Relaxed structures: Co2AlSi2

In Co2AlSi2, one Co atom in 12 was replaced by Zn or Ru. All runs used one cell of 30 atoms, in which the atoms and the lattice relaxed.

Zn substituting for Co in Co2AlSi2 (P-3m1), 1 in 12, relaxed in r2SCAN:
{"group": "P31m", "cell": {"a": 6.813, "c": 9.165}, "sites": [["Al", "3c", 0, 0.6562, 0.9838], ["Al", "3c", 0, 0.6663, 0.5023], ["Co", "1a", 0, 0, 0.5806], ["Co", "2b", "1/3", "2/3", 0.0806], ["Co", "2b", "1/3", "2/3", 0.5829], ["Co", "3c", 0, 0.3227, 0.9244], ["Co", "3c", 0, 0.3335, 0.4189], ["Si", "1a", 0, 0, 0.3363], ["Si", "1a", 0, 0, 0.8189], ["Si", "2b", "1/3", "2/3", 0.3301], ["Si", "2b", "1/3", "2/3", 0.8253], ["Si", "3c", 0, 0.3329, 0.6745], ["Si", "3c", 0, 0.3658, 0.1775], ["Zn", "1a", 0, 0, 0.0821]]}

Zn substituting for Co in Co2AlSi2 (P-3m1), 1 in 12, relaxed in PBEsol:
{"group": "P31m", "cell": {"a": 6.816, "c": 9.16}, "sites": [["Al", "3c", 0, 0.3338, 0.4977], ["Al", "3c", 0, 0.3435, 0.0161], ["Co", "1a", 0, 0, 0.4197], ["Co", "2b", "1/3", "2/3", 0.4173], ["Co", "2b", "1/3", "2/3", 0.9195], ["Co", "3c", 0, 0.6666, 0.5808], ["Co", "3c", 0, 0.6774, 0.0756], ["Si", "1a", 0, 0, 0.1812], ["Si", "1a", 0, 0, 0.6641], ["Si", "2b", "1/3", "2/3", 0.1745], ["Si", "2b", "1/3", "2/3", 0.6697], ["Si", "3c", 0, 0.6349, 0.8225], ["Si", "3c", 0, 0.667, 0.3255], ["Zn", "1a", 0, 0, 0.918]]}

Zn substituting for Co in Co2AlSi2 (P-3m1), 1 in 12, relaxed in r2SCAN+rVV10:
{"group": "P31m", "cell": {"a": 6.799, "c": 9.154}, "sites": [["Al", "3c", 0, 0.6563, 0.984], ["Al", "3c", 0, 0.6663, 0.5023], ["Co", "1a", 0, 0, 0.5805], ["Co", "2b", "1/3", "2/3", 0.0806], ["Co", "2b", "1/3", "2/3", 0.5828], ["Co", "3c", 0, 0.3228, 0.9244], ["Co", "3c", 0, 0.3334, 0.4189], ["Si", "1a", 0, 0, 0.336], ["Si", "1a", 0, 0, 0.8188], ["Si", "2b", "1/3", "2/3", 0.3301], ["Si", "2b", "1/3", "2/3", 0.8252], ["Si", "3c", 0, 0.333, 0.6746], ["Si", "3c", 0, 0.3653, 0.1776], ["Zn", "1a", 0, 0, 0.0819]]}

Zn substituting for Co in Co2AlSi2 (P-3m1), 1 in 12, relaxed in HSE06:
{"group": "P31m", "cell": {"a": 6.795, "c": 9.106}, "sites": [["Al", "3c", 0, 0.3337, 0.4976], ["Al", "3c", 0, 0.3446, 0.0171], ["Co", "1a", 0, 0, 0.4204], ["Co", "2b", "1/3", "2/3", 0.4175], ["Co", "2b", "1/3", "2/3", 0.9204], ["Co", "3c", 0, 0.6661, 0.5803], ["Co", "3c", 0, 0.6781, 0.0746], ["Si", "1a", 0, 0, 0.1823], ["Si", "1a", 0, 0, 0.6631], ["Si", "2b", "1/3", "2/3", 0.1752], ["Si", "2b", "1/3", "2/3", 0.6697], ["Si", "3c", 0, 0.6336, 0.822], ["Si", "3c", 0, 0.667, 0.3252], ["Zn", "1a", 0, 0, 0.9183]]}

Ru substituting for Co in Co2AlSi2 (P-3m1), 1 in 12, relaxed in r2SCAN:
{"group": "P31m", "cell": {"a": 6.775, "c": 9.243}, "sites": [["Al", "3c", 0, 0.6603, 0.9958], ["Al", "3c", 0, 0.6675, 0.5011], ["Co", "1a", 0, 0, 0.5805], ["Co", "2b", "1/3", "2/3", 0.0804], ["Co", "2b", "1/3", "2/3", 0.5815], ["Co", "3c", 0, 0.3334, 0.916], ["Co", "3c", 0, 0.3367, 0.4213], ["Ru", "1a", 0, 0, 0.0844], ["Si", "1a", 0, 0, 0.3349], ["Si", "1a", 0, 0, 0.8206], ["Si", "2b", "1/3", "2/3", 0.3267], ["Si", "2b", "1/3", "2/3", 0.8253], ["Si", "3c", 0, 0.3351, 0.6735], ["Si", "3c", 0, 0.3415, 0.1762]]}

Ru substituting for Co in Co2AlSi2 (P-3m1), 1 in 12, relaxed in PBEsol:
{"group": "P31m", "cell": {"a": 6.776, "c": 9.237}, "sites": [["Al", "3c", 0, 0.3325, 0.499], ["Al", "3c", 0, 0.3397, 0.0042], ["Co", "1a", 0, 0, 0.4197], ["Co", "2b", "1/3", "2/3", 0.4186], ["Co", "2b", "1/3", "2/3", 0.9196], ["Co", "3c", 0, 0.6633, 0.5786], ["Co", "3c", 0, 0.6668, 0.0838], ["Ru", "1a", 0, 0, 0.9158], ["Si", "1a", 0, 0, 0.1793], ["Si", "1a", 0, 0, 0.6652], ["Si", "2b", "1/3", "2/3", 0.1746], ["Si", "2b", "1/3", "2/3", 0.6732], ["Si", "3c", 0, 0.659, 0.824], ["Si", "3c", 0, 0.6649, 0.3265]]}

Ru substituting for Co in Co2AlSi2 (P-3m1), 1 in 12, relaxed in r2SCAN+rVV10:
{"group": "P31m", "cell": {"a": 6.762, "c": 9.231}, "sites": [["Al", "3c", 0, 0.3325, 0.4989], ["Al", "3c", 0, 0.3397, 0.0043], ["Co", "1a", 0, 0, 0.4195], ["Co", "2b", "1/3", "2/3", 0.4186], ["Co", "2b", "1/3", "2/3", 0.9197], ["Co", "3c", 0, 0.6633, 0.5786], ["Co", "3c", 0, 0.6666, 0.0838], ["Ru", "1a", 0, 0, 0.9156], ["Si", "1a", 0, 0, 0.1795], ["Si", "1a", 0, 0, 0.6651], ["Si", "2b", "1/3", "2/3", 0.1748], ["Si", "2b", "1/3", "2/3", 0.6733], ["Si", "3c", 0, 0.6584, 0.8238], ["Si", "3c", 0, 0.6649, 0.3264]]}

Ru substituting for Co in Co2AlSi2 (P-3m1), 1 in 12, relaxed in HSE06:
{"group": "P31m", "cell": {"a": 6.747, "c": 9.193}, "sites": [["Al", "3c", 0, 0.6598, 0.9957], ["Al", "3c", 0, 0.6675, 0.5011], ["Co", "1a", 0, 0, 0.5798], ["Co", "2b", "1/3", "2/3", 0.0799], ["Co", "2b", "1/3", "2/3", 0.5813], ["Co", "3c", 0, 0.3332, 0.9162], ["Co", "3c", 0, 0.3371, 0.4218], ["Ru", "1a", 0, 0, 0.0844], ["Si", "1a", 0, 0, 0.335], ["Si", "1a", 0, 0, 0.8202], ["Si", "2b", "1/3", "2/3", 0.3267], ["Si", "2b", "1/3", "2/3", 0.8251], ["Si", "3c", 0, 0.3354, 0.6736], ["Si", "3c", 0, 0.341, 0.1764]]}
